Relaxed structures: MgZn3S2Se2

One point defect at a time was put into MgZn3S2Se2: S vacancy (next to 4 Zn); Mg-on-Zn antisite (site 3 of 3). The perfect cell has 32 atoms. Its lattice was held, and the atoms relaxed.

MgZn3S2Se2 (Pm), relaxed in r2SCAN (VASP):
{"group": "Pm", "cell": {"a": 5.572, "b": 3.944, "c": 7.953, "beta": 90.04}, "sites": [["Mg", "1b", 0.4876, 0.5, 0.2597], ["S", "1a", 0.7449, 0, 0.7442], ["S", "1b", 0.2437, 0.5, 0.5136], ["Se", "1a", 0.77, 0, 0.2542], ["Se", "1b", 0.2462, 0.5, 0.9874], ["Zn", "1a", 0.0101, 0, 0.5145], ["Zn", "1a", 0.9878, 0, 0.9849], ["Zn", "1b", 0.5097, 0.5, 0.7415]]}

MgZn3S2Se2 (Pm), relaxed in PBEsol (GPAW):
{"group": "Pm", "cell": {"a": 5.549, "b": 3.922, "c": 7.922, "beta": 90.08}, "sites": [["Mg", "1b", 0.4865, 0.5, 0.2602], ["S", "1a", 0.7442, 0, 0.7439], ["S", "1b", 0.2424, 0.5, 0.5154], ["Se", "1a", 0.7734, 0, 0.254], ["Se", "1b", 0.2456, 0.5, 0.986], ["Zn", "1a", 0.0101, 0, 0.5152], ["Zn", "1a", 0.9875, 0, 0.984], ["Zn", "1b", 0.5102, 0.5, 0.7414]]}

A neutral S vacancy (next to 4 Zn) in MgZn3S2Se2 (Pm), 32-atom cell, relaxed in r2SCAN (VASP):
31
Lattice="5.5724 7.8877 -0.0022 5.5724 -7.8877 -0.0022 -5.5693 0 -7.951" pbc="T T T"
Zn 0.069 -3.945 -7.877
Se -1.377 -1.946 -7.908
Zn 0.069 0.057 -7.887
Zn -0.014 3.974 -7.859
Se 4.296 -1.835 -7.812
Se -1.46 1.966 -7.825
Se 4.218 1.962 -7.847
Zn 5.873 0.162 -7.279
Zn 2.453 -6.093 -5.934
S 1.393 -3.941 -5.936
Zn 2.764 -1.995 -5.919
S 1.396 -0.019 -5.929
Zn 2.725 1.931 -5.918
S 1.362 3.882 -5.928
Zn 3.001 5.464 -5.906
Zn 5.725 0.131 -4.507
S -1.461 1.945 -4.156
Zn -0.034 -3.957 -4.064
Zn 5.427 -3.938 -4.086
S 4.271 -1.886 -4.133
S 4.221 1.978 -4.118
S -1.35 -1.966 -4.044
Zn -0.042 0.053 -4.039
Se 6.805 0.011 -2.16
Mg 2.861 -5.952 -2.065
Se 6.863 -3.939 -2.056
Mg 2.823 -1.9 -2.143
Mg 2.843 1.928 -2.096
Se 6.874 3.945 -2.007
Mg 2.853 5.964 -2.004
Se 1.211 0.023 -1.883

A neutral S vacancy (next to 4 Zn) in MgZn3S2Se2 (Pm), 32-atom cell, relaxed in PBEsol (GPAW):
31
Lattice="5.5494 7.8432 -0.0037 5.5494 -7.8432 -0.0037 -5.5441 0 -7.9183" pbc="T T T"
Se -1.367 -1.93 -7.874
Zn 0.072 -3.918 -7.833
Se 4.309 -1.799 -7.765
Zn 0.061 0.068 -7.842
Se 4.218 1.944 -7.805
Se -1.466 1.959 -7.772
Zn -0.02 3.95 -7.821
Zn 0.346 -7.664 -7.256
Zn 2.391 -6.111 -5.91
S 1.403 -3.921 -5.914
Zn 2.76 -1.983 -5.9
S 1.394 -0.023 -5.901
Zn 2.717 1.913 -5.897
S 1.357 3.849 -5.906
Zn 2.98 5.439 -5.885
Zn 5.707 0.128 -4.473
S -1.463 1.936 -4.167
Zn -0.028 -3.929 -4.064
Zn 5.405 -3.92 -4.082
S 4.277 -1.864 -4.134
S 4.22 1.965 -4.12
S -1.337 -1.952 -4.035
Zn -0.054 0.06 -4.034
Mg 2.862 -5.922 -2.062
Se 6.818 -3.919 -2.05
Mg 2.812 -1.887 -2.149
Se 6.758 0.011 -2.146
Mg 2.843 1.914 -2.094
Se 6.827 3.918 -2
Mg 2.853 5.93 -1.986
Se 1.181 0.025 -1.868

A neutral Mg-on-Zn antisite (site 3 of 3) in MgZn3S2Se2 (Pm), 32-atom cell, relaxed in r2SCAN (VASP):
32
Lattice="5.5724 7.8877 -0.0022 5.5724 -7.8877 -0.0022 -5.5693 0 -7.951" pbc="T T T"
Se -1.379 -1.957 -7.857
Se 4.193 -1.986 -7.859
Se -1.33 1.972 -7.906
Zn 0.054 -3.921 -7.844
Zn 0.087 -0.004 -7.848
Zn 5.626 -0.022 -7.846
Se 4.216 1.972 -7.843
Zn 0.087 3.948 -7.848
Mg 2.713 -5.916 -5.897
S 1.378 -3.867 -5.92
Zn 2.731 -1.943 -5.898
S 1.422 0.014 -5.921
Zn 2.739 1.972 -5.897
S 1.422 3.929 -5.921
Zn 2.731 5.887 -5.898
S 1.378 7.811 -5.92
Zn -0.072 -3.926 -4.083
S -1.364 -1.961 -4.082
S 4.208 -1.983 -4.084
Zn -0.038 -0.003 -4.078
Zn 5.501 -0.018 -4.085
S 4.224 1.972 -4.093
Zn -0.038 3.947 -4.078
S -1.316 1.972 -4.029
Mg 2.856 -1.973 -2.068
Mg 2.862 1.972 -2.082
Mg 2.856 5.917 -2.068
Mg 2.868 -5.916 -2.043
Se 6.865 -3.941 -2.016
Se 1.292 -0.003 -2.014
Se 6.866 0 -2.034
Se 6.866 3.944 -2.034

A neutral Mg-on-Zn antisite (site 3 of 3) in MgZn3S2Se2 (Pm), 32-atom cell, relaxed in PBEsol (GPAW):
32
Lattice="5.5494 7.8432 -0.0037 5.5494 -7.8432 -0.0037 -5.5441 0 -7.9183" pbc="T T T"
Se -1.311 1.961 -7.871
Zn 0.055 -3.896 -7.808
Se 4.179 -1.979 -7.819
Se -1.37 -1.943 -7.815
Zn 0.094 -0.006 -7.81
Zn 5.604 -0.026 -7.812
Se 4.206 1.961 -7.801
Zn 0.094 3.927 -7.81
Mg 2.695 -5.882 -5.874
S 1.369 -3.832 -5.896
Zn 2.72 -1.928 -5.874
S 1.422 0.016 -5.895
Zn 2.727 1.961 -5.874
S 1.422 3.905 -5.895
Zn 2.72 5.85 -5.874
S 1.369 7.753 -5.896
Zn -0.072 -3.902 -4.07
S 4.198 -1.974 -4.082
S -1.351 -1.947 -4.078
Zn -0.035 -0.005 -4.067
Zn 5.477 -0.02 -4.074
S 4.216 1.961 -4.092
Zn -0.035 3.927 -4.067
S -1.295 1.961 -4.02
Mg 2.851 -1.962 -2.064
Mg 2.856 1.961 -2.081
Mg 2.851 5.883 -2.064
Mg 2.864 -5.882 -2.037
Se 6.819 -3.919 -2.008
Se 1.27 -0.003 -2.004
Se 6.82 0 -2.028
Se 6.82 3.922 -2.028
